Relaxed structures: Mn2Fe

Films of Mn2Fe with (100) faces were cut to different thicknesses. Each has the bulk's composition, and bare surfaces. Indices refer to the conventional cell of the ordered crystal (C2/m). On the hexagonal axes of the simpler crystal in which Mn and Fe aren't told apart, (100) is of the type {10-12}. The in-plane lattice was held at the bulk's, and all atoms relaxed.

The (100) surface of Mn2Fe (C2/m), 4.3 Å film, relaxed in PBEsol:
6
Lattice="2.4383 0 0 0 5.7681 0 0 0 16.3269" pbc="T T F"
Mn 1.219 2.338 6.627
Mn 1.219 4.491 7.091
Fe 0 0.678 7.827
Fe 0 2.939 8.5
Mn 1.219 4.894 9.236
Mn 1.219 1.279 9.7

The (100) surface of Mn2Fe (C2/m), 8.6 Å film, spin-polarized, relaxed in PBEsol (doubtful):
12
Lattice="2.4383 0 0 0 5.7681 0 0 0 20.6483" pbc="T T F"
Mn 1.219 1.439 6.555
Mn 1.219 4.832 7.014
Fe 0 2.977 7.922
Fe 0 0.623 8.425
Mn 1.219 4.56 9.314
Mn 1.219 2.214 9.828
Mn 0 0.328 10.82
Mn 0 3.751 11.335
Fe 1.219 1.92 12.223
Fe 1.219 5.334 12.726
Mn 0 3.478 13.634
Mn 0 1.104 14.093

The (100) surface of Mn2Fe (C2/m), 17.3 Å film, relaxed in PBEsol:
24
Lattice="2.4383 0 0 0 5.7681 0 0 0 29.2912" pbc="T T F"
Mn 1.219 1.322 6.622
Mn 1.219 4.861 7.047
Fe 0 2.957 7.891
Fe 0 0.631 8.426
Mn 1.219 4.548 9.297
Mn 1.219 2.219 9.838
Mn 0 0.332 10.822
Mn 0 3.754 11.322
Fe 1.219 1.912 12.242
Fe 1.219 5.325 12.73
Mn 0 3.483 13.65
Mn 0 1.129 14.155
Mn 1.219 5.031 15.136
Mn 1.219 2.677 15.641
Fe 0 0.835 16.561
Fe 0 4.248 17.05
Mn 1.219 2.406 17.969
Mn 1.219 0.06 18.469
Mn 0 3.94 19.453
Mn 0 1.612 19.994
Fe 1.219 5.529 20.865
Fe 1.219 3.203 21.4
Mn 0 1.299 22.244
Mn 0 4.838 22.67
